Relaxed structures: In5AlP6

In In5AlP6, one P atom in 12 (site 2 of 3) was replaced by O or Te. All runs used one cell of 24 atoms, in which the atoms and the lattice relaxed.

O substituting for P (site 2 of 3) in In5AlP6 (P-4m2), 1 in 12, relaxed in PBE (VASP):
24
Lattice="4.1193 4.1215 0 -4.1193 4.1215 0 0 -4.1215 17.4094" pbc="T T T"
In 0.044 4.121 0.104
In 4.075 4.121 0.104
P 0 2.061 1.632
P 0 6.182 1.632
In 2.06 1.901 3.157
In -2.06 2.22 3.157
O -2.06 4.121 4.491
P 2.06 4.121 4.465
In 0.153 0 5.79
In -0.153 4.121 5.79
P 0 2.061 7.326
P 0 6.182 7.326
Al -2.06 2.022 8.599
Al 2.06 2.099 8.599
P 2.06 0 9.836
P -2.06 0 9.904
In 0.022 0 11.414
In -0.022 4.121 11.414
P 0 -2.061 12.935
P 0 2.061 12.935
In -2.06 2.035 14.461
In 2.06 2.086 14.461
P 2.06 0 15.949
P -2.06 0 16.021

Te substituting for P (site 2 of 3) in In5AlP6 (P-4m2), 1 in 12, relaxed in PBE (VASP):
24
Lattice="4.2127 4.1991 0 -4.2127 4.1991 0 0 -4.1991 17.9307" pbc="T T T"
P 0 2.1 1.405
P 0 6.299 1.405
In -2.106 1.896 2.857
In 2.106 2.303 2.857
Te -2.106 4.199 4.615
P 2.106 4.199 4.622
In -0.197 0 6.356
In 0.197 4.199 6.356
P 0 2.1 7.831
P 0 6.299 7.831
Al -2.106 2.118 9.082
Al 2.106 2.081 9.082
P -2.106 0 10.291
P 2.106 0 10.327
In -0.012 0 11.828
In 0.012 4.199 11.828
P 0 -2.1 13.322
P 0 2.1 13.322
In -2.106 2.114 14.814
In 2.106 2.085 14.814
P -2.106 0 16.3
P 2.106 0 16.342
In -0.025 0 17.807
In 0.025 4.199 17.807
